LaScNiO4 (I4mm)

The starting structure is that of La2NiO4 (I4/mmm), with 1/2 of the La replaced by Sc in one ordered arrangement.

VASP relaxed the cell in PBEsol, with PBE PAW potentials (O, Sc_sv, Ni, La), a 520 eV cutoff, Gaussian smearing of 0.1 eV. That geometry also served for LAK (VASP). A copy was also relaxed with the machine-learned potential MACE-MPA-0.

Computing times, on virtual CPUs of a shared server
Method | k-points | One run
PBEsol (VASP) | 11×11×11 | 2.6 min on 6 CPUs
LAK (VASP) | 11×11×11 | 16 min on 8 CPUs
MACE-MPA-0 | n/a | under 1 s on 1 CPU
One run is the wall time to compute the 7-atom cell from scratch, at fixed geometry with those k-points, plus any analysis of its bands, orbitals and charges, which differs between methods.

A machine-learned potential finds that this structure, once disturbed, distorts and gains at least 175 meV per atom. The density of states is a broadened average over interpolated bands, and can be 20% or more from the value at the Fermi level itself. PBEsol often misses the gap of magnetic compounds like this one. The spins were started parallel, and another order may lie lower.

Property | Method and value
Formation energy (eV/atom) | PBEsol gives −2.541
Spin moment per atom (μB) | PBEsol gives 0.06, LAK gives 0.27
Volume per atom (Å³) | PBEsol gives 11.62, MACE-MPA-0 gives 12.29
Density of states at E_F (states/eV per atom) | PBEsol gives 0.26, LAK gives 0.10

It has no band gap in PBEsol, and the states at the Fermi level are mainly Ni d.

At 0 K, MACE-MPA-0 finds it unstable, with imaginary vibration at the zone centre (down to 177i cm⁻¹).

The crystal is tetragonal, I4mm (No. 107), with a = 3.681 Å, c = 12.004 Å. Its sites are O 2a (0, 0, 0.8244), 2a (0, 0, 0.1992), 4b (0, 1/2, 0.4847); Sc 2a (0, 0, 0.3683); Ni 2a (0, 0, 0.9956); La 2a (0, 0, 0.6432).